Monoclinic Sn5CdSe6 from first principles

Sn5CdSe6 was derived from Sn5GeSe6 (C2/m) by replacing Ge by Cd.

We optimised the atoms and lattice with plane-wave r2SCAN in our DFT code, keeping the symmetry. We then ran the hybrid HSE06 (our DFT code) on the result. For comparison we relaxed it with PBEsol (our DFT code) and the machine-learned potential PET-MAD-S 1.6.

Computing times, on virtual CPUs of a shared AMD EPYC server
Method | k-points | One run
r2SCAN (our DFT code) | 6×6×5 | 99 s on 2 CPUs
r2SCAN (VASP) | 6×6×5 | not given
PBEsol (our DFT code) | 6×6×5 | 1.7 min on 1 CPU
SCAN+rVV10 (VASP) | 6×6×5 | not given
HSE06 (our DFT code) | 6×6×5 | 70 s on 16 CPUs
PET-MAD-S 1.6 | n/a | under 1 s on 1 CPU
One run is the wall time to compute the 12-atom cell from scratch, at fixed geometry with those k-points, plus any analysis of its bands, orbitals and charges, which differs between methods.

The crystal is monoclinic (C2/m). Its primitive cell in extended XYZ format, in Å:
12
Lattice="3.6653 -6.3139 -0.0059 3.6653 6.3139 -0.0059 -2.4476 0 6.937" pbc="T T T"
Cd 2.441 0 3.463
Se 0.061 0 5.222
Se 4.822 0 1.703
Se 3.61 -2.022 5.117
Se 1.273 2.022 1.808
Se 1.273 -2.022 1.808
Se 3.61 2.022 5.117
Sn 0 0 0
Sn 3.665 -2.041 -0.006
Sn 3.665 2.041 -0.006
Sn 2.441 -4.155 3.463
Sn 2.441 4.155 3.463

Cd has 6 Se at 2.86 to 2.96 Å; Sn has 6 Se at 2.90 to 3.16 Å.

Band gap (eV): r2SCAN gives 0.25, HSE06 gives 0.36, PBEsol gives 0.00
Formation energy (eV/atom): r2SCAN gives −0.443, PBEsol gives −0.443, PET-MAD-S 1.6 gives −0.454
Volume per atom (Å³): r2SCAN gives 26.74, PBEsol gives 25.75, PET-MAD-S 1.6 gives 26.74
Bulk modulus (GPa): PBEsol gives 56
Shear modulus (GPa): PBEsol gives 25
Debye temperature from elasticity (K): PBEsol gives 223

The r2SCAN gap is so narrow that the bands may be crossed or inverted.

At 0 K, PBEsol finds no imaginary vibration at the zone centre, though PET-MAD-S 1.6 finds it unstable, with imaginary vibration at the zone centre (down to 43i cm⁻¹).